Relaxed structures: Ir8Ag

In Ir8Ag, every Ir atom was replaced by Co, Ru, Pd or Au. Each began in the structure of Ir8Ag, and the atoms and the lattice relaxed within its symmetry.

Ir8Ag (I4/mmm), unstable to distortion according to a learned potential, relaxed in PBEsol:
{"group": "I4/mmm", "cell": {"a": 9.964, "c": 2.664}, "sites": [["Ag", "2a", 0, 0, 0], ["Ir", "8h", 0.1724, 0.1724, 0.5], ["Ir", "8i", 0, 0.331, 0]]}

Ir8Ag (I4/mmm), unstable to distortion according to a learned potential, relaxed in HSE06:
{"group": "I4/mmm", "cell": {"a": 9.983, "c": 2.657}, "sites": [["Ag", "2a", 0, 0, 0], ["Ir", "8h", 0.1728, 0.1728, 0.5], ["Ir", "8i", 0, 0.3315, 0]]}

Co8Ag (I4/mmm), spin-polarized, unstable to distortion according to a learned potential, relaxed in PBEsol:
{"group": "I4/mmm", "cell": {"a": 8.777, "c": 2.637}, "sites": [["Ag", "2a", 0, 0, 0], ["Co", "8h", 0.1758, 0.1758, 0.5], ["Co", "8i", 0, 0.3338, 0]]}

Ru8Ag (I4/mmm), spin-polarized, unstable to distortion according to a learned potential, relaxed in PBEsol:
{"group": "I4/mmm", "cell": {"a": 9.675, "c": 2.719}, "sites": [["Ag", "2a", 0, 0, 0], ["Ru", "8h", 0.1747, 0.1747, 0.5], ["Ru", "8i", 0, 0.33, 0]]}

Pd8Ag (I4/mmm), unstable to distortion according to a learned potential, relaxed in PBEsol:
{"group": "I4/mmm", "cell": {"a": 9.725, "c": 2.833}, "sites": [["Ag", "2a", 0, 0, 0], ["Pd", "8h", 0.1678, 0.1678, 0.5], ["Pd", "8i", 0, 0.3332, 0]]}

Au8Ag (I4/mmm), relaxed in PBEsol:
{"group": "I4/mmm", "cell": {"a": 10.157, "c": 2.974}, "sites": [["Ag", "2a", 0, 0, 0], ["Au", "8h", 0.166, 0.166, 0.5], ["Au", "8i", 0, 0.3325, 0]]}

Au8Ag (I4/mmm), relaxed in HSE06:
{"group": "I4/mmm", "cell": {"a": 10.448, "c": 2.921}, "sites": [["Ag", "2a", 0, 0, 0], ["Au", "8h", 0.1662, 0.1662, 0.5], ["Au", "8i", 0, 0.3324, 0]]}

Co8Ag (I4/mmm), held on the lattice of Ir8Ag, spin-polarized, relaxed in PBEsol:
{"group": "I4/mmm", "cell": {"a": 9.964, "c": 2.664}, "sites": [["Ag", "2a", 0, 0, 0], ["Co", "8h", 0.1802, 0.1802, 0.5], ["Co", "8i", 0, 0.3385, 0]]}
